Relaxed structures: Sn3Ge5

The amount of In in Sn3Ge5 was varied, by putting it in place of one Sn atom (site 2 of 6) in cells of 48 and 16 atoms. In each cell the atoms and the lattice relaxed.

In substituting for Sn (site 2 of 6) in Sn3Ge5 (P3m1), 5.56% In, relaxed in PBE (GPAW):
{"group": "P31m", "cell": {"a": 7.447, "c": 28.316}, "sites": [["Ge", "1a", 0, 0, 0.2085], ["Ge", "1a", 0, 0, 0.2965], ["Ge", "1a", 0, 0, 0.7977], ["Ge", "1a", 0, 0, 0.9537], ["Ge", "2b", "1/3", "2/3", 0.2096], ["Ge", "2b", "1/3", "2/3", 0.2973], ["Ge", "2b", "1/3", "2/3", 0.7969], ["Ge", "2b", "1/3", "2/3", 0.9534], ["Ge", "3c", 0, 0.3311, 0.0804], ["Ge", "3c", 0, 0.3329, 0.6692], ["Ge", "3c", 0, 0.3332, 0.5807], ["Ge", "3c", 0, 0.6669, 0.4123], ["Ge", "3c", 0, 0.6671, 0.3232], ["Ge", "3c", 0, 0.668, 0.9268], ["In", "1a", 0, 0, 0.0476], ["Sn", "1a", 0, 0, 0.4459], ["Sn", "1a", 0, 0, 0.5468], ["Sn", "1a", 0, 0, 0.7036], ["Sn", "2b", "1/3", "2/3", 0.0488], ["Sn", "2b", "1/3", "2/3", 0.4459], ["Sn", "2b", "1/3", "2/3", 0.5468], ["Sn", "2b", "1/3", "2/3", 0.7029], ["Sn", "3c", 0, 0.3353, 0.1753], ["Sn", "3c", 0, 0.6654, 0.8311]]}

In substituting for Sn (site 2 of 6) in Sn3Ge5 (P3m1), 16.7% In, relaxed in PBE (GPAW):
16
Lattice="3.7204 0 -2.1479 -3.7204 0 -2.1479 0 28.387 0" pbc="T T T"
Ge -1.24 2.307 -2.148
Sn -1.24 4.972 -2.148
Ge 1.24 9.202 -2.148
Ge 1.24 11.73 -2.148
Ge -1.24 16.489 -2.148
Ge -1.24 19.002 -2.148
Sn 1.24 23.561 -2.148
Ge 1.24 26.279 -2.148
In 0 1.342 0
Ge 0 5.95 0
Ge 0 8.443 0
Sn 0 12.676 0
Sn 0 15.539 0
Sn 0 19.949 0
Ge 0 22.618 0
Ge 0 27.035 0
